Relaxed structures: MgMnRhPt

The outermost plane of Mg on both faces of a (110) film of MgMnRhPt was replaced by Li, Zn or Cd. The film has 16 atoms in its cell. They relaxed, at the in-plane lattice that an earlier step gave it.

A (110) film of MgMnRhPt, about 9 Å thick, spin-polarized, relaxed in PBEsol:
16
Lattice="6.1075 0 0 0 4.3187 0 0 0 19.4781" pbc="T T F"
Mg 3.052 2.159 6.194
Mn 6.096 2.159 6.473
Pt 1.488 0 6.644
Rh 4.627 0 6.663
Rh 1.551 2.159 8.573
Pt 4.559 2.159 8.591
Mn 3.061 0 8.683
Mg 6.104 0 8.764
Mg 3.05 2.159 10.714
Mn 0.007 2.159 10.795
Pt 1.506 0 10.888
Rh 4.604 0 10.905
Rh 1.573 2.159 12.815
Pt 4.542 2.159 12.834
Mn 3.042 0 13.005
Mg 6.105 0 13.284

A (110) film of MgMnRhPt, about 9 Å thick, spin-polarized, relaxed in r2SCAN:
16
Lattice="6.1075 0 0 0 4.3187 0 0 0 19.4781" pbc="T T F"
Mg 3.057 2.159 6.226
Mn 6.093 2.159 6.391
Pt 1.51 0 6.592
Rh 4.602 0 6.594
Rh 1.54 2.159 8.571
Pt 4.571 2.159 8.591
Mn 3.061 0 8.681
Mg 6.104 0 8.726
Mn 0.007 2.159 10.797
Mg 3.05 2.159 10.752
Pt 1.518 0 10.887
Rh 4.594 0 10.907
Rh 1.548 2.159 12.884
Pt 4.564 2.159 12.886
Mn 3.039 0 13.087
Mg 0.003 0 13.252

A (110) film of MgMnRhPt, about 9 Å thick, with Li for the outermost Mg, spin-polarized, relaxed in PBEsol:
16
Lattice="6.1075 0 0 0 4.3187 0 0 0 20.0906" pbc="T T F"
Li 3.032 2.159 6.475
Mn 6.099 2.159 6.805
Pt 1.503 0 7.006
Rh 4.61 0 7.019
Rh 1.593 2.159 8.843
Pt 4.531 2.159 8.866
Mn 3.065 0 9.033
Mg 6.105 0 9.082
Mg 3.051 2.159 11.009
Mn 0.011 2.159 11.058
Pt 1.477 0 11.225
Rh 4.646 0 11.248
Rh 1.557 2.159 13.071
Pt 4.557 2.159 13.085
Mn 3.045 0 13.286
Li 6.086 0 13.615

A (110) film of MgMnRhPt, about 9 Å thick, with Li for the outermost Mg, spin-polarized, relaxed in r2SCAN:
16
Lattice="6.1075 0 0 0 4.3187 0 0 0 20.0906" pbc="T T F"
Li 3.038 2.159 6.499
Mn 6.097 2.159 6.727
Pt 1.553 0 6.933
Rh 4.555 0 6.93
Rh 1.57 2.159 8.854
Pt 4.554 2.159 8.876
Mn 3.067 0 9.032
Mg 6.104 0 9.025
Mn 0.013 2.159 11.059
Mg 3.05 2.159 11.066
Pt 1.501 0 11.215
Rh 4.623 0 11.236
Rh 1.501 2.159 13.161
Pt 4.607 2.159 13.157
Mn 3.044 0 13.364
Li 6.092 0 13.592

A (110) film of MgMnRhPt, about 9 Å thick, with Zn for the outermost Mg, spin-polarized, relaxed in PBEsol:
16
Lattice="6.1075 0 0 0 4.3187 0 0 0 20.0906" pbc="T T F"
Zn 3.056 2.159 6.727
Mn 6.098 2.159 6.787
Pt 1.567 0 6.942
Rh 4.528 0 6.959
Rh 1.55 2.159 8.903
Pt 4.568 2.159 8.926
Mg -0.001 0 9.012
Mn 3.065 0 9.02
Mn 0.011 2.159 11.071
Mg 3.053 2.159 11.078
Pt 1.514 0 11.165
Rh 4.604 0 11.188
Rh 1.474 2.159 13.131
Pt 4.62 2.159 13.148
Mn 3.044 0 13.304
Zn 0.002 0 13.364

A (110) film of MgMnRhPt, about 9 Å thick, with Zn for the outermost Mg, spin-polarized, relaxed in r2SCAN:
16
Lattice="6.1075 0 0 0 4.3187 0 0 0 20.0906" pbc="T T F"
Zn 3.062 2.159 6.724
Mn 6.089 2.159 6.703
Pt 1.58 0 6.886
Rh 4.508 0 6.895
Rh 1.542 2.159 8.891
Pt 4.581 2.159 8.921
Mg 0 0 8.978
Mn 3.066 0 9.014
Mn 0.012 2.159 11.077
Mg 3.054 2.159 11.113
Pt 1.527 0 11.17
Rh 4.596 0 11.2
Rh 1.455 2.159 13.196
Pt 4.634 2.159 13.204
Zn 0.009 0 13.367
Mn 3.036 0 13.388

A (110) film of MgMnRhPt, about 9 Å thick, with Cd for the outermost Mg, spin-polarized, relaxed in PBEsol:
16
Lattice="6.1075 0 0 0 4.3187 0 0 0 20.0906" pbc="T T F"
Cd 3.065 2.159 6.381
Mn 6.09 2.159 6.774
Pt 1.469 0 6.95
Rh 4.63 0 6.974
Rh 1.542 2.159 8.877
Pt 4.575 2.159 8.909
Mn 3.062 0 8.995
Mg 6.105 0 9.076
Mg 3.051 2.159 11.014
Mn 0.008 2.159 11.095
Pt 1.521 0 11.182
Rh 4.596 0 11.214
Rh 1.576 2.159 13.116
Pt 4.523 2.159 13.14
Mn 3.036 0 13.317
Cd 0.011 0 13.71

A (110) film of MgMnRhPt, about 9 Å thick, with Cd for the outermost Mg, spin-polarized, relaxed in r2SCAN:
16
Lattice="6.1075 0 0 0 4.3187 0 0 0 20.0906" pbc="T T F"
Cd 3.068 2.159 6.336
Mn 6.088 2.159 6.692
Pt 1.49 0 6.901
Rh 4.602 0 6.915
Rh 1.538 2.159 8.868
Pt 4.584 2.159 8.902
Mn 3.062 0 9
Mg 6.106 0 9.043
Mg 3.053 2.159 11.048
Mn 0.008 2.159 11.091
Pt 1.53 0 11.188
Rh 4.592 0 11.223
Rh 1.548 2.159 13.175
Pt 4.543 2.159 13.19
Mn 3.034 0 13.398
Cd 0.014 0 13.754
